Relaxed structures: KHgS

Films of KHgS with (001) faces were cut to different thicknesses. Each has the bulk's composition, and bare surfaces. Indices refer to the conventional cell of the ordered crystal (C2/m). The in-plane lattice was held at the bulk's, and all atoms relaxed.

The (001) surface of KHgS (C2/m), 7.1 Å film, relaxed in r2SCAN (VASP):
6
Lattice="4.2756 0 0 -2.1378 5.523 0 0 0 17.4907" pbc="T T F"
K 0 2.299 6.532
S 2.138 4.56 7.014
Hg 2.138 0.085 8.237
Hg 2.138 2.632 9.254
S 0 3.68 10.476
K 0 0.418 10.959

The (001) surface of KHgS (C2/m), 7.1 Å film, relaxed in PBEsol (VASP):
6
Lattice="4.2518 0 0 -2.1259 5.4709 0 0 0 17.4907" pbc="T T F"
K 0 2.262 6.572
S 2.126 4.505 7.053
Hg 2.126 0.062 8.267
Hg 2.126 2.629 9.224
S 0 3.658 10.438
K 0 0.429 10.919

The (001) surface of KHgS (C2/m), 14.2 Å film, relaxed in r2SCAN (VASP):
12
Lattice="4.2756 0 0 -2.1378 5.523 0 0 0 24.5887" pbc="T T F"
K 0 2.317 6.483
S 2.138 4.574 6.973
Hg 2.138 0.11 8.188
Hg 2.138 2.651 9.197
S 0 3.702 10.418
K 0 0.467 10.974
K 0 3.608 13.615
S 0 0.373 14.17
Hg 2.138 1.425 15.392
Hg 2.138 3.965 16.4
S 0 5.024 17.616
K 0 1.759 18.106

The (001) surface of KHgS (C2/m), 14.2 Å film, relaxed in PBEsol (VASP):
12
Lattice="4.2518 0 0 -2.1259 5.4709 0 0 0 24.5887" pbc="T T F"
K 0 2.277 6.565
S 2.126 4.516 7.055
Hg 2.126 0.088 8.261
Hg 2.126 2.647 9.211
S 0 3.674 10.424
K 0 0.471 10.986
K 0 3.566 13.603
S 0 0.364 14.164
Hg 2.126 1.39 15.378
Hg 2.126 3.949 16.327
S 0 4.992 17.534
K 0 1.76 18.024

The (001) surface of KHgS (C2/m), 21.3 Å film, relaxed in r2SCAN (VASP):
18
Lattice="4.2756 0 0 -2.1378 5.523 0 0 0 31.6867" pbc="T T F"
K 0 2.321 6.437
S 2.138 4.58 6.927
Hg 2.138 0.116 8.143
Hg 2.138 2.657 9.15
S 0 3.71 10.371
K 0 0.476 10.931
K 0 3.622 13.567
S 0 0.386 14.129
Hg 2.138 1.449 15.344
Hg 2.138 3.985 16.342
S 0 5.048 17.558
K 0 1.812 18.12
K 0 4.958 20.756
S 0 1.724 21.316
Hg 2.138 2.777 22.537
Hg 2.138 5.318 23.543
S 2.138 0.855 24.76
K 0 3.114 25.25

The (001) surface of KHgS (C2/m), 21.3 Å film, relaxed in PBEsol (VASP):
18
Lattice="4.2518 0 0 -2.1259 5.4709 0 0 0 31.6867" pbc="T T F"
K 0 2.304 6.565
S 2.126 4.542 7.054
Hg 2.126 0.115 8.258
Hg 2.126 2.672 9.21
S 0 3.697 10.423
K 0 0.494 10.986
K 0 3.584 13.599
S 0 0.377 14.166
Hg 2.126 1.418 15.369
Hg 2.126 3.965 16.318
S 0 5.006 17.521
K 0 1.798 18.088
K 0 4.889 20.701
S 0 1.686 21.264
Hg 2.126 2.71 22.477
Hg 2.126 5.268 23.429
S 2.126 0.841 24.633
K 0 3.079 25.122
